Relaxed structures: Hf3ZrN4

Films of Hf3ZrN4 with (11-20) faces were cut to different thicknesses. Each has the bulk's composition, and bare surfaces. Indices refer to the conventional cell of the ordered crystal (R-3m). On the cubic axes of the simpler crystal in which Zr and Hf aren't told apart, (11-20) is of the type {110}. The in-plane lattice was held at the bulk's, and all atoms relaxed.

Hf3ZrN4 (R-3m), relaxed in PBEsol (Quantum ESPRESSO):
{"group": "R-3m", "cell": {"a": 3.188, "c": 31.285}, "sites": [["Hf", "3a", 0, 0, 0], ["Hf", "6c", 0, 0, 0.2502], ["N", "6c", 0, 0, 0.1232], ["N", "6c", 0, 0, 0.3748], ["Zr", "3b", 0, 0, 0.5]]}

The (11-20) surface of Hf3ZrN4 (R-3m), 4.8 Å film, relaxed in PBEsol (Quantum ESPRESSO):
24
Lattice="10.5899 -0.0005 0 -0.9598 5.4386 0 0 0 16.1852" pbc="T T F"
Zr 5.295 0 6.605
N 9.161 0.694 6.576
Hf 2.402 1.38 6.588
N 6.304 2.077 6.557
Hf -0.48 2.719 6.589
N 3.326 3.361 6.557
Hf 7.228 4.058 6.588
N 0.469 4.744 6.576
Hf 0 0 8.093
N 3.797 0.685 8.093
Hf 7.708 1.349 8.093
N 0.962 2.04 8.093
Zr 4.815 2.719 8.093
N 8.668 3.398 8.093
Hf 1.923 4.089 8.093
N 5.833 4.753 8.093
Zr 5.295 0 9.58
N 9.161 0.694 9.609
Hf 2.402 1.38 9.597
N 6.304 2.077 9.628
Hf -0.48 2.719 9.596
N 3.326 3.361 9.628
Hf 7.228 4.058 9.597
N 0.469 4.744 9.609

The (11-20) surface of Hf3ZrN4 (R-3m), 6.4 Å film, relaxed in PBEsol (Quantum ESPRESSO):
32
Lattice="10.5899 -0.0005 0 -0.9598 5.4386 0 0 0 17.7778" pbc="T T F"
Zr 5.295 0 6.594
N 9.161 0.689 6.584
Hf 2.392 1.378 6.603
N 6.294 2.068 6.566
Hf -0.48 2.719 6.584
N 3.336 3.37 6.566
Hf 7.238 4.06 6.603
N 0.469 4.749 6.584
N 3.792 0.68 8.027
Hf 7.703 1.356 8.035
N 0.957 2.04 8.047
N 8.673 3.398 8.047
Hf 1.927 4.082 8.035
N 5.838 4.758 8.027
Hf 0 0 8.051
Zr 4.815 2.719 8.068
Zr 5.295 0 9.71
N 9.153 0.679 9.731
Hf 2.407 1.363 9.743
Hf -0.48 2.719 9.727
Hf 7.223 4.075 9.743
N 0.477 4.759 9.731
N 6.318 2.038 9.751
N 3.312 3.4 9.751
Hf 0 0 11.194
N 3.816 0.651 11.212
Hf 7.718 1.34 11.175
N 0.949 2.029 11.194
Zr 4.815 2.719 11.184
N 8.681 3.409 11.194
Hf 1.912 4.098 11.175
N 5.814 4.787 11.212

The (11-20) surface of Hf3ZrN4 (R-3m), 8.0 Å film, relaxed in PBEsol (Quantum ESPRESSO):
40
Lattice="10.5899 -0.0005 0 -0.9598 5.4386 0 0 0 19.3704" pbc="T T F"
Hf -0.48 2.719 6.523
Zr 5.295 0 6.639
N 9.166 0.696 6.609
Hf 2.358 1.422 6.591
N 6.307 2.073 6.572
N 3.323 3.365 6.572
Hf 7.272 4.016 6.591
N 0.465 4.742 6.609
Hf 0 0 8.004
N 3.793 0.686 8.029
Hf 7.71 1.337 8.004
Zr 4.815 2.719 8.002
Hf 1.92 4.101 8.004
N 5.837 4.753 8.029
N 0.959 2.045 8.073
N 8.672 3.393 8.073
Zr 5.295 0 9.685
N 9.161 0.675 9.685
Hf 2.409 1.368 9.685
N 6.318 2.042 9.685
Hf -0.48 2.719 9.685
N 3.313 3.396 9.685
Hf 7.221 4.07 9.685
N 0.469 4.763 9.685
N 3.793 0.686 11.341
N 0.959 2.045 11.297
N 8.672 3.393 11.297
N 5.837 4.753 11.341
Hf 0 0 11.367
Hf 7.71 1.337 11.367
Zr 4.815 2.719 11.368
Hf 1.92 4.101 11.367
Zr 5.295 0 12.731
N 9.166 0.696 12.762
Hf 2.358 1.422 12.779
N 6.307 2.073 12.798
Hf -0.48 2.719 12.847
N 3.323 3.365 12.798
Hf 7.272 4.016 12.779
N 0.465 4.742 12.762
